Crystal record: EuAgSi2 (I41/amd)

The starting structure is that of MgCeSi2 (I41/amd), with Ce replaced by Eu, and Mg replaced by Ag.

Method
VASP relaxed the atoms and the lattice in PBE+U, with PBE PAW potentials (Si, Ag, Eu), a 520 eV cutoff, Gaussian smearing of 0.1 eV, U = 6 eV on Eu f and 6×6×6 k-points along the computed cell's own vectors. The spins are collinear and spin–orbit coupling is left out, so no moment has an orbital part. An atom's moment is the part within a sphere round it, so the atoms' moments needn't add up to the cell's. In a test, a search of spin orders like the one below ended with antiparallel spins for three in four known antiferromagnets, and with parallel ones for seven in eight ferromagnets.

Computing times, on virtual CPUs of a shared Intel Xeon server
Method | k-points | Work | Runs | Total CPU time
PBE+U (VASP) | 6×6×6 | 1 cell of 16 atoms, relaxed | 9 | 17 h
A total includes any relaxation, mostly from another method's geometry, and further runs for band edges, spin states, other properties or references, whose cells and meshes can differ.

The PBE+U formation energy is against the pure elements, each relaxed by the same method, and has no fitted corrections. In a test on known compounds, such values lay typically 0.05 eV per atom from measured enthalpies, and over 0.18 in one case of ten. It doesn't show whether the crystal is stable against other compounds.

Structure
The crystal is tetragonal (I41/amd). Its 16-atom cell in extended XYZ format, in Å:
16
Lattice="0 -4.302 0 -4.302 0 0 2.151 -2.151 -17.9195" pbc="T T T"
Si 0 -2.151 -7.436
Si 0 -2.151 -10.484
Si 0 -4.302 -16.396
Si -2.151 -2.151 -1.524
Si 0 -2.151 -5.059
Si 0 -4.302 -14.019
Si -2.151 -2.151 -3.9
Si 0 -2.151 -12.86
Ag 0 -4.302 -8.981
Ag 0 -2.151 -17.898
Ag -2.151 -2.151 -8.938
Ag 0 -2.151 -0.022
Eu -2.151 -4.302 -11.669
Eu 0 -4.302 -2.709
Eu -2.151 -2.151 -15.21
Eu -2.151 -4.302 -6.251

Spin moments in μB, in the same order of atoms:
PBE+U: 0.01 −0.01 0.01 −0.01 0.01 0.01 −0.01 −0.01 0.00 0.00 0.00 0.00 6.70 6.70 −6.70 −6.70

Results
Net spin moment of the 16-atom cell: PBE+U gives 0.00 μB
Formation energy: PBE+U gives −0.345 eV/atom
Volume: PBE+U gives 20.73 Å³ per atom

In PBE+U the state given has antiparallel spins that cancel, and no gap or one of under 0.1 eV. Its spins started with sizes of 7 μB on Eu. The crystal was first relaxed from a start with parallel spins, and two other patterns of signs were then tried at that geometry. The lower lay 2 meV per atom of Eu below the first state, so it was relaxed in its turn and is the one given. The first had parallel spins, with a net moment of 28.15 μB for this cell. So small a difference leaves the true order open. The relaxation kept the symmetry of the atoms and their starting spins. Any distortions of under 0.02 Å were then averaged out.